Relaxed structures: TaWV2S8

One point defect at a time was put into TaWV2S8: S vacancy (site 4 of 8); S vacancy (site 6 of 8); W-on-V antisite (site 2 of 2). The perfect cell has 36 atoms. Its lattice was held, and the atoms relaxed.

TaWV2S8 (P3m1), spin-polarized, relaxed in rev-vdW-DF2 (VASP):
{"group": "P3m1", "cell": {"a": 3.207, "c": 24.198}, "sites": [["S", "1b", "1/3", "2/3", 0.3172], ["S", "1b", "1/3", "2/3", 0.4389], ["S", "1b", "1/3", "2/3", 0.8075], ["S", "1b", "1/3", "2/3", 0.9367], ["S", "1c", "2/3", "1/3", 0.0608], ["S", "1c", "2/3", "1/3", 0.1938], ["S", "1c", "2/3", "1/3", 0.5617], ["S", "1c", "2/3", "1/3", 0.6834], ["Ta", "1b", "1/3", "2/3", 0.1274], ["V", "1b", "1/3", "2/3", 0.6224], ["V", "1c", "2/3", "1/3", 0.3782], ["W", "1c", "2/3", "1/3", 0.8721]]}

A neutral S vacancy (site 4 of 8) in TaWV2S8 (P3m1), 36-atom cell, spin-polarized, relaxed in rev-vdW-DF2 (VASP):
{"group": "P31m", "cell": {"a": 5.554, "c": 24.198}, "sites": [["S", "1a", 0, 0, 0.0643], ["S", "1a", 0, 0, 0.5612], ["S", "1a", 0, 0, 0.6829], ["S", "2b", "1/3", "2/3", 0.0634], ["S", "2b", "1/3", "2/3", 0.1921], ["S", "2b", "1/3", "2/3", 0.5612], ["S", "2b", "1/3", "2/3", 0.6829], ["S", "3c", 0, 0.6665, 0.8062], ["S", "3c", 0, 0.6667, 0.4381], ["S", "3c", 0, 0.667, 0.3164], ["S", "3c", 0, 0.667, 0.9392], ["Ta", "1a", 0, 0, 0.8725], ["Ta", "2b", "1/3", "2/3", 0.8727], ["V", "1a", 0, 0, 0.3775], ["V", "2b", "1/3", "2/3", 0.3775], ["V", "3c", 0, 0.6667, 0.622], ["W", "3c", 0, 0.6702, 0.1279]]}

A neutral S vacancy (site 6 of 8) in TaWV2S8 (P3m1), 36-atom cell, spin-polarized, relaxed in rev-vdW-DF2 (VASP):
{"group": "P31m", "cell": {"a": 5.554, "c": 24.198}, "sites": [["S", "1a", 0, 0, 0.065], ["S", "1a", 0, 0, 0.1942], ["S", "1a", 0, 0, 0.6251], ["S", "2b", "1/3", "2/3", 0.065], ["S", "2b", "1/3", "2/3", 0.1942], ["S", "2b", "1/3", "2/3", 0.5587], ["S", "2b", "1/3", "2/3", 0.6894], ["S", "3c", 0, 0.6665, 0.3172], ["S", "3c", 0, 0.6666, 0.9418], ["S", "3c", 0, 0.667, 0.8089], ["S", "3c", 0, 0.6672, 0.4387], ["Ta", "1a", 0, 0, 0.8754], ["Ta", "2b", "1/3", "2/3", 0.8754], ["V", "1a", 0, 0, 0.3778], ["V", "2b", "1/3", "2/3", 0.3779], ["V", "3c", 0, 0.5926, 0.624], ["W", "3c", 0, 0.6666, 0.1296]]}

A neutral W-on-V antisite (site 2 of 2) in TaWV2S8 (P3m1), 36-atom cell, spin-polarized, relaxed in rev-vdW-DF2 (VASP):
{"group": "P31m", "cell": {"a": 5.554, "c": 24.198}, "sites": [["S", "1a", 0, 0, 0.316], ["S", "1a", 0, 0, 0.4378], ["S", "1a", 0, 0, 0.8066], ["S", "1a", 0, 0, 0.9396], ["S", "2b", "1/3", "2/3", 0.3159], ["S", "2b", "1/3", "2/3", 0.4377], ["S", "2b", "1/3", "2/3", 0.8067], ["S", "2b", "1/3", "2/3", 0.9396], ["S", "3c", 0, 0.3333, 0.0632], ["S", "3c", 0, 0.3333, 0.1924], ["S", "3c", 0, 0.3389, 0.684], ["S", "3c", 0, 0.3389, 0.5605], ["Ta", "3c", 0, 0.3333, 0.873], ["V", "2b", "1/3", "2/3", 0.6221], ["V", "3c", 0, 0.3333, 0.3769], ["W", "1a", 0, 0, 0.1278], ["W", "1a", 0, 0, 0.6222], ["W", "2b", "1/3", "2/3", 0.1278]]}
